Relaxed structures: Sc5MnCu4

Films of Sc5MnCu4 with (110) faces were cut to different thicknesses. Each has the bulk's composition, and bare surfaces. The in-plane lattice was held at the bulk's, and all atoms relaxed.

Sc5MnCu4 (P4/mmm), spin-polarized, relaxed in r2SCAN:
{"group": "P4/mmm", "cell": {"a": 3.225, "c": 16.707}, "sites": [["Cu", "2h", 0.5, 0.5, 0.0965], ["Cu", "2h", 0.5, 0.5, 0.2938], ["Mn", "1d", 0.5, 0.5, 0.5], ["Sc", "1a", 0, 0, 0], ["Sc", "2g", 0, 0, 0.1946], ["Sc", "2g", 0, 0, 0.3915]]}

Sc5MnCu4 (P4/mmm), spin-polarized, relaxed in r2SCAN+rVV10:
{"group": "P4/mmm", "cell": {"a": 3.214, "c": 16.627}, "sites": [["Cu", "2h", 0.5, 0.5, 0.0966], ["Cu", "2h", 0.5, 0.5, 0.2939], ["Mn", "1d", 0.5, 0.5, 0.5], ["Sc", "1a", 0, 0, 0], ["Sc", "2g", 0, 0, 0.1948], ["Sc", "2g", 0, 0, 0.3918]]}

The (110) surface of Sc5MnCu4 (P4/mmm), 4.5 Å film, spin-polarized, relaxed in r2SCAN:
20
Lattice="16.705 0 0 0 4.5615 0 0 0 15.2441" pbc="T T F"
Sc 0 2.281 6.43
Sc 3.305 2.281 6.441
Sc 6.603 2.281 6.384
Sc 10.102 2.281 6.384
Sc 13.4 2.281 6.441
Cu 1.64 0 6.826
Cu 4.955 0 6.828
Cu 11.75 0 6.828
Cu 15.065 0 6.826
Mn 8.353 0 6.857
Cu 1.64 2.281 8.418
Cu 4.955 2.281 8.416
Mn 8.353 2.281 8.387
Cu 11.75 2.281 8.416
Cu 15.065 2.281 8.418
Sc 0 0 8.814
Sc 3.305 0 8.803
Sc 13.4 0 8.803
Sc 6.603 0 8.86
Sc 10.102 0 8.86

The (110) surface of Sc5MnCu4 (P4/mmm), 4.5 Å film, spin-polarized, relaxed in PBEsol:
20
Lattice="16.2001 0 0 0 4.4886 0 0 0 15.2441" pbc="T T F"
Sc 0 2.244 6.424
Sc 3.268 2.244 6.427
Sc 6.51 2.244 6.351
Sc 9.69 2.244 6.351
Sc 12.933 2.244 6.427
Cu 1.628 0 6.841
Cu 4.899 0 6.841
Cu 11.301 0 6.841
Cu 14.572 0 6.841
Mn 8.1 0 6.965
Mn 8.1 2.244 8.279
Cu 1.628 2.244 8.403
Cu 4.899 2.244 8.403
Cu 11.301 2.244 8.403
Cu 14.572 2.244 8.403
Sc 0 0 8.82
Sc 3.268 0 8.817
Sc 12.933 0 8.817
Sc 6.51 0 8.893
Sc 9.69 0 8.893

The (110) surface of Sc5MnCu4 (P4/mmm), 4.5 Å film, spin-polarized, relaxed in r2SCAN+rVV10:
20
Lattice="16.6259 0 0 0 4.545 0 0 0 15.2441" pbc="T T F"
Sc 0 2.273 6.42
Sc 3.291 2.273 6.43
Sc 6.572 2.273 6.375
Sc 10.054 2.273 6.375
Sc 13.335 2.273 6.43
Cu 1.633 0 6.832
Cu 4.934 0 6.832
Cu 11.692 0 6.832
Cu 14.993 0 6.832
Mn 8.313 0 6.86
Cu 1.633 2.273 8.412
Cu 4.934 2.273 8.412
Mn 8.313 2.273 8.384
Cu 11.692 2.273 8.412
Cu 14.993 2.273 8.412
Sc 0 0 8.824
Sc 3.291 0 8.814
Sc 13.335 0 8.814
Sc 6.572 0 8.869
Sc 10.054 0 8.869

The (110) surface of Sc5MnCu4 (P4/mmm), 6.7 Å film, spin-polarized, relaxed in r2SCAN:
30
Lattice="16.705 0 0 0 4.5615 0 0 0 17.4881" pbc="T T F"
Sc 0 2.281 6.434
Sc 3.233 2.281 6.431
Sc 13.472 2.281 6.431
Sc 6.513 2.281 6.509
Sc 10.192 2.281 6.509
Cu 1.612 0 6.654
Cu 4.838 0 6.665
Cu 11.867 0 6.665
Cu 15.093 0 6.654
Mn 8.353 0 6.833
Sc 0 0 8.744
Sc 3.216 0 8.744
Sc 6.46 0 8.744
Sc 10.245 0 8.744
Sc 13.489 0 8.744
Cu 1.612 2.281 8.744
Cu 4.775 2.281 8.744
Mn 8.353 2.281 8.744
Cu 11.93 2.281 8.744
Cu 15.093 2.281 8.744
Mn 8.353 0 10.655
Cu 1.612 0 10.834
Cu 4.838 0 10.823
Cu 11.867 0 10.823
Cu 15.093 0 10.834
Sc 6.513 2.281 10.979
Sc 10.192 2.281 10.979
Sc 0 2.281 11.054
Sc 3.233 2.281 11.057
Sc 13.472 2.281 11.057

The (110) surface of Sc5MnCu4 (P4/mmm), 6.7 Å film, spin-polarized, relaxed in PBEsol:
30
Lattice="16.2001 0 0 0 4.4886 0 0 0 17.4881" pbc="T T F"
Sc 0 2.244 6.421
Sc 3.192 2.244 6.449
Sc 13.008 2.244 6.449
Sc 6.482 2.244 6.511
Sc 9.718 2.244 6.511
Cu 1.599 0 6.655
Cu 4.783 0 6.669
Cu 11.417 0 6.669
Cu 14.602 0 6.655
Mn 8.1 0 6.921
Sc 0 0 8.744
Sc 3.167 0 8.744
Sc 6.353 0 8.744
Sc 9.847 0 8.744
Sc 13.033 0 8.744
Cu 1.544 2.244 8.744
Cu 4.752 2.244 8.744
Mn 8.1 2.244 8.744
Cu 11.448 2.244 8.744
Cu 14.657 2.244 8.744
Mn 8.1 0 10.567
Cu 1.599 0 10.833
Cu 4.783 0 10.819
Cu 11.417 0 10.819
Cu 14.602 0 10.833
Sc 3.192 2.244 11.039
Sc 6.482 2.244 10.977
Sc 9.718 2.244 10.977
Sc 13.008 2.244 11.039
Sc 0 2.244 11.067

The (110) surface of Sc5MnCu4 (P4/mmm), 6.7 Å film, spin-polarized, relaxed in r2SCAN+rVV10:
30
Lattice="16.6259 0 0 0 4.545 0 0 0 17.4881" pbc="T T F"
Sc 0 2.273 6.431
Sc 3.223 2.273 6.428
Sc 13.403 2.273 6.428
Sc 6.492 2.273 6.5
Sc 10.134 2.273 6.5
Cu 1.607 0 6.659
Cu 4.821 0 6.67
Cu 11.805 0 6.67
Cu 15.019 0 6.659
Mn 8.313 0 6.839
Sc 0 0 8.744
Sc 3.204 0 8.744
Sc 6.436 0 8.744
Sc 10.19 0 8.744
Sc 13.422 0 8.744
Cu 1.604 2.273 8.744
Cu 4.762 2.273 8.744
Mn 8.313 2.273 8.744
Cu 11.864 2.273 8.744
Cu 15.022 2.273 8.744
Mn 8.313 0 10.649
Cu 1.607 0 10.829
Cu 4.821 0 10.818
Cu 11.805 0 10.818
Cu 15.019 0 10.829
Sc 6.492 2.273 10.988
Sc 10.134 2.273 10.988
Sc 0 2.273 11.057
Sc 3.223 2.273 11.06
Sc 13.403 2.273 11.06

The (110) surface of Sc5MnCu4 (P4/mmm), 9.0 Å film, spin-polarized, relaxed in r2SCAN:
40
Lattice="16.705 0 0 0 4.5615 0 0 0 19.7322" pbc="T T F"
Sc 0 2.281 6.343
Sc 3.256 2.281 6.383
Sc 6.507 2.281 6.378
Sc 10.198 2.281 6.378
Sc 13.449 2.281 6.383
Cu 1.622 0 6.699
Cu 4.906 0 6.715
Mn 8.353 0 6.669
Cu 11.799 0 6.715
Cu 15.083 0 6.699
Mn 8.353 2.281 8.39
Cu 1.607 2.281 8.472
Cu 4.896 2.281 8.493
Cu 11.809 2.281 8.493
Cu 15.098 2.281 8.472
Sc 0 0 8.777
Sc 3.265 0 8.771
Sc 6.593 0 8.769
Sc 10.112 0 8.769
Sc 13.44 0 8.771
Sc 0 2.281 10.955
Sc 3.265 2.281 10.961
Sc 6.593 2.281 10.963
Sc 10.112 2.281 10.963
Sc 13.44 2.281 10.961
Cu 4.896 0 11.239
Cu 11.809 0 11.239
Cu 1.607 0 11.26
Mn 8.353 0 11.343
Cu 15.098 0 11.26
Cu 1.622 2.281 13.033
Cu 4.906 2.281 13.017
Cu 11.799 2.281 13.017
Cu 15.083 2.281 13.033
Mn 8.353 2.281 13.063
Sc 3.256 0 13.35
Sc 13.449 0 13.35
Sc 0 0 13.389
Sc 6.507 0 13.354
Sc 10.198 0 13.354

The (110) surface of Sc5MnCu4 (P4/mmm), 9.0 Å film, spin-polarized, relaxed in r2SCAN+rVV10:
40
Lattice="16.6259 0 0 0 4.545 0 0 0 19.7322" pbc="T T F"
Sc 0 2.273 6.339
Sc 3.245 2.273 6.376
Sc 6.483 2.273 6.37
Sc 10.143 2.273 6.37
Sc 13.381 2.273 6.376
Cu 1.615 0 6.709
Cu 4.887 0 6.722
Mn 8.313 0 6.682
Cu 11.739 0 6.722
Cu 15.011 0 6.709
Mn 8.313 2.273 8.397
Cu 1.601 2.273 8.469
Cu 4.877 2.273 8.488
Cu 11.749 2.273 8.488
Cu 15.025 2.273 8.469
Sc 0 0 8.784
Sc 3.252 0 8.778
Sc 6.563 0 8.776
Sc 10.063 0 8.776
Sc 13.374 0 8.778
Sc 0 2.273 10.948
Sc 3.252 2.273 10.954
Sc 6.563 2.273 10.956
Sc 10.063 2.273 10.956
Sc 13.374 2.273 10.954
Cu 4.877 0 11.244
Cu 11.749 0 11.244
Cu 1.601 0 11.263
Mn 8.313 0 11.335
Cu 15.025 0 11.263
Cu 1.615 2.273 13.023
Cu 4.887 2.273 13.011
Mn 8.313 2.273 13.05
Cu 11.739 2.273 13.011
Cu 15.011 2.273 13.023
Sc 0 0 13.394
Sc 3.245 0 13.356
Sc 6.483 0 13.362
Sc 10.143 0 13.362
Sc 13.381 0 13.356
